Relaxed structures: FeCl3

In FeCl3, every Fe atom was replaced by Sc or Cr. Each began in the structure of FeCl3, and the atoms and the lattice relaxed within its symmetry.

FeCl3 (R-3), spin-polarized, unstable to distortion according to a learned potential, relaxed in rVV10:
{"group": "R-3", "cell": {"a": 6.12, "c": 16.914}, "sites": [["Cl", "18f", 0.004, 0.3565, 0.9195], ["Fe", "6c", 0, 0, 0.3406]]}

ScCl3 (R-3), relaxed in rVV10:
{"group": "R-3", "cell": {"a": 6.383, "c": 17.46}, "sites": [["Cl", "18f", 0.0006, 0.3551, 0.9185], ["Sc", "6c", 0, 0, 0.3335]]}

CrCl3 (R-3), spin-polarized, relaxed in rVV10:
{"group": "R-3", "cell": {"a": 5.983, "c": 17.174}, "sites": [["Cl", "18f", 0.0007, 0.3518, 0.9213], ["Cr", "6c", 0, 0, 0.3335]]}

ScCl3 (R-3), held on the lattice of FeCl3, relaxed in rVV10:
{"group": "R-3", "cell": {"a": 6.12, "c": 16.918}, "sites": [["Cl", "18f", 0.0007, 0.6611, 0.9154], ["Sc", "6c", 0, 0, 0.3336]]}
